Crystal record: In3GaSb2P2 (Cmm2)

In3GaSb2P2 was derived from GaP (F-43m) by replacing 75% of the Ga by In in an ordered pattern, then replacing 50% of the P by Sb in an ordered pattern.

Method
PBEsol: plane-wave DFT (our DFT code), gave the structure
PET-MAD-S 1.6: machine-learned potential, relaxed for itself
r2SCAN: meta-GGA DFT (our DFT code), relaxed for itself

Computing times, on virtual CPUs of a shared Intel Xeon (Granite Rapids) server
Method | k-points | One run
PBEsol (our DFT code) | 5×5×5 | 1.8 min on 1 CPU
r2SCAN (our DFT code) | 5×5×5 | 55 s on 1 CPU
HSE06 (VASP) | 3×3×3 | not given
PET-MAD-S 1.6 | n/a | under 1 s on 1 CPU
One run is the wall time to compute the 8-atom cell from scratch, at fixed geometry with those k-points, plus any analysis of its bands, orbitals and charges, which differs between methods.

The formation energy's elemental references include orthorhombic P. The hardness isn't simulated, but is estimated as 0.151 times the shear modulus, by Teter's empirical rule. In tests on known covalent crystals, that was typically within 20% of the measured hardness, and at times 50% off. It leaves out the hardening of real samples by alloying, dopants and other defects.

Structure
The crystal is orthorhombic (Cmm2). Its primitive cell in POSCAR format:
In3GaSb2P2
1.0
0.0299 -6.0814 0
-6.0814 0.0299 0
0 0 -6.1132
Sb P In Ga
2 2 3 1
Direct
0.2606 0.2394 0.261
0.7394 0.7606 0.261
0.2601 0.7601 0.7413
0.7399 0.2399 0.7413
0 0 0.9733
0 0.5 0.5212
0.5 0.5 0.9733
0.5 0 0.5277

Properties
Property | PBEsol | PET-MAD-S 1.6 | r2SCAN
Formation energy (eV/atom) | −0.107 | −0.250 | −0.255
Volume per atom (Å³) | 28.26 | 28.57 | 28.67
Bulk modulus (GPa) | 55 | 54 | 56
Vickers hardness estimate (GPa) | n/a | 4.0 | 4.5

It has no band gap in PBEsol.

Stability
At 0 K, PBEsol finds no imaginary vibration at the zone centre, though local-orbital PBEsol in the program CP2K finds it unstable, with imaginary vibration at the zone centre (down to 86i cm⁻¹). Its PBEsol energy of mixing from In3GaP4 and In3GaSb4 in the P-43m structure is +53 meV/atom.